Monoclinic YV4Mn3O12 from first principles

The starting structure is that of YFe4Cu3O12 (Im-3), with Cu replaced by Mn, and Fe replaced by V.

VASP relaxed the atoms and the lattice in PBE+U, with PBE PAW potentials (O, V_pv, Mn_pv, Y_sv), a 520 eV cutoff, Gaussian smearing of 0.05 eV, U = 3.25 eV on V d, U = 3.9 eV on Mn d and 4×4×4 k-points along the computed cell's own vectors. r2SCAN was run once at that geometry, with no U, from the same starting spins. The spins are collinear and spin–orbit coupling is left out, so no moment has an orbital part. An atom's moment is the part within a sphere round it, so the atoms' moments needn't add up to the cell's. In a test, such moments on V to Ni lay typically 0.2 to 0.4 μB from measured ordered moments. In a test, a search of spin orders like the one below ended with antiparallel spins for three in four known antiferromagnets, and with parallel ones for seven in eight ferromagnets.

Computing times, on virtual CPUs of a shared server
Method | k-points | Work | Runs | Total CPU time
PBE+U (VASP) | 4×4×4 | 1 cell of 20 atoms, relaxed | 19 | 33 h
r2SCAN (VASP) | 4×4×4 | 1 cell of 20 atoms, fixed geometry | 1 | 1.7 h
A total includes any relaxation, mostly from another method's geometry, and further runs for band edges, spin states, other properties or references, whose cells and meshes can differ.

The PBE+U formation energy is against the pure elements, each relaxed by the same method but with no U on V or Mn. It includes the fitted corrections of Wang et al. (2021) that the Materials Project uses: −0.687 eV for each O, −1.700 eV for each V and −1.668 eV for each Mn. In a test on known compounds, such values lay typically 0.05 eV per atom from measured enthalpies, and over 0.18 in one case of ten. It doesn't show whether the crystal is stable against other compounds.

Property | Method and value
Net spin moment of the 20-atom cell | PBE+U gives 2.00 μB, r2SCAN gives 2.62 μB
Formation energy | PBE+U gives −2.514 eV/atom
Volume | PBE+U gives 10.83 Å³ per atom

In PBE+U the state given has antiparallel spins that don't cancel, and a gap at the computed k-points. Its spins started with sizes of 3 μB on V and 5 μB on Mn. The crystal was first relaxed from a start with parallel spins, and two other patterns of signs were then tried at that geometry. The lower lay 112 meV per atom of Mn or V below the first state, so it was relaxed in its turn and is the one given. The first had parallel spins, with a net moment of 20.00 μB for this cell. An order that wasn't tried may lie lower. The relaxation kept the symmetry of the atoms and their starting spins. Any distortions of under 0.02 Å were then averaged out. The crystal started in the space group Im-3 and ended in C2/m. That change may belong to this one state at 0 K, and need not be seen in a sample. r2SCAN reached another spin state than PBE+U did.

The crystal is monoclinic (C2/m). Its 20-atom cell in JSON:
{"lattice_angstrom": [[-3.7641, 3.8318, 3.7742], [3.7433, -3.8318, 3.7534], [3.7641, 3.8318, -3.7742]], "species": ["O", "O", "O", "O", "O", "O", "O", "O", "O", "O", "O", "O", "V", "V", "V", "V", "Mn", "Mn", "Mn", "Y"], "fractional": [[0.1764, 0.8653, 0.6889], [0.8236, 0.1347, 0.3111], [0.8232, 0.5148, 0.6916], [0.1768, 0.4852, 0.3084], [0.8934, 0.7151, 0.1731], [0.1066, 0.2849, 0.8269], [0.542, 0.7151, 0.8216], [0.458, 0.2849, 0.1784], [0.7136, 0.1997, 0.8927], [0.2864, 0.8003, 0.1073], [0.693, 0.8003, 0.5139], [0.307, 0.1997, 0.4861], [0.0, 0.5, 0.0], [0.5, 0.5, 0.5], [0.0, 0.0, 0.5], [0.5, 0.0, 0.0], [0.5, 0.0, 0.5], [0.0, 0.5, 0.5], [0.5, 0.5, 0.0], [0.0, 0.0, 0.0]]}

Spin moments in μB, in the same order of atoms:
PBE+U: −0.02 −0.02 −0.04 −0.04 0.02 0.02 0.02 0.02 −0.04 −0.04 −0.04 −0.04 0.99 0.99 −1.84 −1.84 4.56 3.94 −4.59 0.02
r2SCAN: 0.01 0.01 −0.02 −0.02 0.03 0.03 0.03 0.03 −0.04 −0.04 −0.04 −0.04 1.08 1.08 −1.68 −1.68 4.39 3.86 −4.44 0.01